Relaxed structures: Cd2Zn3Te5

In Cd2Zn3Te5, one Te atom in 20 (site 4 of 5) was replaced by As or Se. All runs used one cell of 40 atoms, in which the atoms and the lattice relaxed.

Cd2Zn3Te5 (R3m), relaxed in r2SCAN:
{"group": "R3m", "cell": {"a": 4.439, "c": 54.785}, "sites": [["Cd", "3a", 0, 0, 0.3015], ["Cd", "3a", 0, 0, 0.4999], ["Te", "3a", 0, 0, 0.1465], ["Te", "3a", 0, 0, 0.3531], ["Te", "3a", 0, 0, 0.5515], ["Te", "3a", 0, 0, 0.7499], ["Te", "3a", 0, 0, 0.9481], ["Zn", "3a", 0, 0, 0.0982], ["Zn", "3a", 0, 0, 0.7015], ["Zn", "3a", 0, 0, 0.8998]]}

Cd2Zn3Te5 (R3m), relaxed in PBEsol:
{"group": "R3m", "cell": {"a": 4.401, "c": 54.252}, "sites": [["Cd", "3a", 0, 0, 0.3015], ["Cd", "3a", 0, 0, 0.5], ["Te", "3a", 0, 0, 0.1466], ["Te", "3a", 0, 0, 0.353], ["Te", "3a", 0, 0, 0.5515], ["Te", "3a", 0, 0, 0.7499], ["Te", "3a", 0, 0, 0.9481], ["Zn", "3a", 0, 0, 0.0982], ["Zn", "3a", 0, 0, 0.7014], ["Zn", "3a", 0, 0, 0.8998]]}

Cd2Zn3Te5 (R3m), relaxed in r2SCAN+D4:
{"group": "R3m", "cell": {"a": 4.419, "c": 54.573}, "sites": [["Cd", "3a", 0, 0, 0.3016], ["Cd", "3a", 0, 0, 0.5], ["Te", "3a", 0, 0, 0.1464], ["Te", "3a", 0, 0, 0.3531], ["Te", "3a", 0, 0, 0.5515], ["Te", "3a", 0, 0, 0.7499], ["Te", "3a", 0, 0, 0.948], ["Zn", "3a", 0, 0, 0.0982], ["Zn", "3a", 0, 0, 0.7015], ["Zn", "3a", 0, 0, 0.8998]]}

As substituting for Te (site 4 of 5) in Cd2Zn3Te5 (R3m), 1 in 20, relaxed in r2SCAN:
{"group": "R3m", "cell": {"a": 8.813, "c": 54.828}, "sites": [["As", "3a", 0, 0, 0.2505], ["Cd", "3a", 0, 0, 0.5008], ["Cd", "3a", 0, 0, 0.6977], ["Cd", "9b", 0.1669, 0.3338, 0.0307], ["Cd", "9b", 0.1674, 0.3348, 0.8335], ["Te", "3a", 0, 0, 0.0517], ["Te", "3a", 0, 0, 0.4492], ["Te", "3a", 0, 0, 0.6466], ["Te", "3a", 0, 0, 0.854], ["Te", "9b", 0.0004, 0.5002, 0.052], ["Te", "9b", 0.0011, 0.5006, 0.8547], ["Te", "9b", 0.0027, 0.5014, 0.2498], ["Te", "9b", 0.1668, 0.3335, 0.782], ["Te", "9b", 0.168, 0.3361, 0.9797], ["Zn", "3a", 0, 0, 0.0999], ["Zn", "3a", 0, 0, 0.2943], ["Zn", "3a", 0, 0, 0.9029], ["Zn", "9b", 0.0006, 0.5003, 0.1002], ["Zn", "9b", 0.028, 0.514, 0.9036], ["Zn", "9b", 0.1679, 0.3358, 0.6312]]}

As substituting for Te (site 4 of 5) in Cd2Zn3Te5 (R3m), 1 in 20, relaxed in PBEsol:
{"group": "R3m", "cell": {"a": 8.736, "c": 54.308}, "sites": [["As", "3a", 0, 0, 0.7496], ["Cd", "3a", 0, 0, 0.3023], ["Cd", "3a", 0, 0, 0.4993], ["Cd", "9b", 0.0004, 0.5002, 0.3026], ["Cd", "9b", 0.0017, 0.5008, 0.4998], ["Te", "3a", 0, 0, 0.146], ["Te", "3a", 0, 0, 0.3534], ["Te", "3a", 0, 0, 0.5509], ["Te", "3a", 0, 0, 0.9483], ["Te", "9b", 0.0002, 0.5001, 0.5513], ["Te", "9b", 0.003, 0.5015, 0.3536], ["Te", "9b", 0.1669, 0.3337, 0.2814], ["Te", "9b", 0.167, 0.3341, 0.4787], ["Te", "9b", 0.1683, 0.3366, 0.0836], ["Zn", "3a", 0, 0, 0.0971], ["Zn", "3a", 0, 0, 0.7055], ["Zn", "3a", 0, 0, 0.9], ["Zn", "9b", 0.0025, 0.5012, 0.7021], ["Zn", "9b", 0.1669, 0.3338, 0.2331], ["Zn", "9b", 0.1801, 0.3602, 0.4297]]}

As substituting for Te (site 4 of 5) in Cd2Zn3Te5 (R3m), 1 in 20, relaxed in r2SCAN+D4:
{"group": "R3m", "cell": {"a": 8.771, "c": 54.635}, "sites": [["As", "3a", 0, 0, 0.2505], ["Cd", "3a", 0, 0, 0.5007], ["Cd", "3a", 0, 0, 0.6976], ["Cd", "9b", 0.1669, 0.3338, 0.0307], ["Cd", "9b", 0.1675, 0.3349, 0.8334], ["Te", "3a", 0, 0, 0.0518], ["Te", "3a", 0, 0, 0.4492], ["Te", "3a", 0, 0, 0.6466], ["Te", "3a", 0, 0, 0.8541], ["Te", "9b", 0.0005, 0.5002, 0.0521], ["Te", "9b", 0.001, 0.5005, 0.8547], ["Te", "9b", 0.0029, 0.5015, 0.2498], ["Te", "9b", 0.1668, 0.3335, 0.782], ["Te", "9b", 0.1681, 0.3362, 0.9797], ["Zn", "3a", 0, 0, 0.0999], ["Zn", "3a", 0, 0, 0.2943], ["Zn", "3a", 0, 0, 0.9029], ["Zn", "9b", 0.0006, 0.5003, 0.1002], ["Zn", "9b", 0.0277, 0.5138, 0.9037], ["Zn", "9b", 0.1679, 0.3358, 0.6312]]}

Se substituting for Te (site 4 of 5) in Cd2Zn3Te5 (R3m), 1 in 20, relaxed in r2SCAN:
{"group": "R3m", "cell": {"a": 8.847, "c": 54.617}, "sites": [["Cd", "3a", 0, 0, 0.5019], ["Cd", "3a", 0, 0, 0.6987], ["Cd", "9b", 0, 0.5, 0.4999], ["Cd", "9b", 0.1677, 0.3354, 0.0311], ["Se", "3a", 0, 0, 0.2502], ["Te", "3a", 0, 0, 0.0511], ["Te", "3a", 0, 0, 0.4498], ["Te", "3a", 0, 0, 0.6471], ["Te", "3a", 0, 0, 0.8536], ["Te", "9b", 0.0005, 0.5003, 0.2501], ["Te", "9b", 0.0012, 0.5006, 0.0521], ["Te", "9b", 0.0041, 0.5021, 0.8543], ["Te", "9b", 0.167, 0.334, 0.7817], ["Te", "9b", 0.1681, 0.3363, 0.9795], ["Zn", "3a", 0, 0, 0.0995], ["Zn", "3a", 0, 0, 0.2958], ["Zn", "3a", 0, 0, 0.9021], ["Zn", "9b", 0.0018, 0.5009, 0.1004], ["Zn", "9b", 0.0141, 0.5071, 0.9027], ["Zn", "9b", 0.1668, 0.3336, 0.6317]]}

Se substituting for Te (site 4 of 5) in Cd2Zn3Te5 (R3m), 1 in 20, relaxed in PBEsol:
{"group": "R3m", "cell": {"a": 8.772, "c": 54.089}, "sites": [["Cd", "3a", 0, 0, 0.5019], ["Cd", "3a", 0, 0, 0.6987], ["Cd", "9b", 0.0001, 0.5, 0.4998], ["Cd", "9b", 0.1677, 0.3354, 0.0311], ["Se", "3a", 0, 0, 0.2501], ["Te", "3a", 0, 0, 0.051], ["Te", "3a", 0, 0, 0.4499], ["Te", "3a", 0, 0, 0.6471], ["Te", "3a", 0, 0, 0.8535], ["Te", "9b", 0.0007, 0.5004, 0.25], ["Te", "9b", 0.0012, 0.5006, 0.052], ["Te", "9b", 0.0042, 0.5021, 0.8542], ["Te", "9b", 0.167, 0.334, 0.7817], ["Te", "9b", 0.1681, 0.3363, 0.9795], ["Zn", "3a", 0, 0, 0.0996], ["Zn", "3a", 0, 0, 0.2959], ["Zn", "3a", 0, 0, 0.9021], ["Zn", "9b", 0.002, 0.501, 0.1005], ["Zn", "9b", 0.0142, 0.5071, 0.9027], ["Zn", "9b", 0.1668, 0.3335, 0.6318]]}

Se substituting for Te (site 4 of 5) in Cd2Zn3Te5 (R3m), 1 in 20, relaxed in r2SCAN+D4:
{"group": "R3m", "cell": {"a": 8.806, "c": 54.405}, "sites": [["Cd", "3a", 0, 0, 0.5019], ["Cd", "3a", 0, 0, 0.6987], ["Cd", "9b", 0, 0.5, 0.4998], ["Cd", "9b", 0.1677, 0.3355, 0.0311], ["Se", "3a", 0, 0, 0.2502], ["Te", "3a", 0, 0, 0.0511], ["Te", "3a", 0, 0, 0.4498], ["Te", "3a", 0, 0, 0.6471], ["Te", "3a", 0, 0, 0.8536], ["Te", "9b", 0.0006, 0.5003, 0.2501], ["Te", "9b", 0.0013, 0.5006, 0.0521], ["Te", "9b", 0.0042, 0.5021, 0.8544], ["Te", "9b", 0.167, 0.3341, 0.7817], ["Te", "9b", 0.1682, 0.3363, 0.9795], ["Zn", "3a", 0, 0, 0.0995], ["Zn", "3a", 0, 0, 0.2958], ["Zn", "3a", 0, 0, 0.9021], ["Zn", "9b", 0.002, 0.501, 0.1004], ["Zn", "9b", 0.0142, 0.5071, 0.9027], ["Zn", "9b", 0.1668, 0.3335, 0.6317]]}
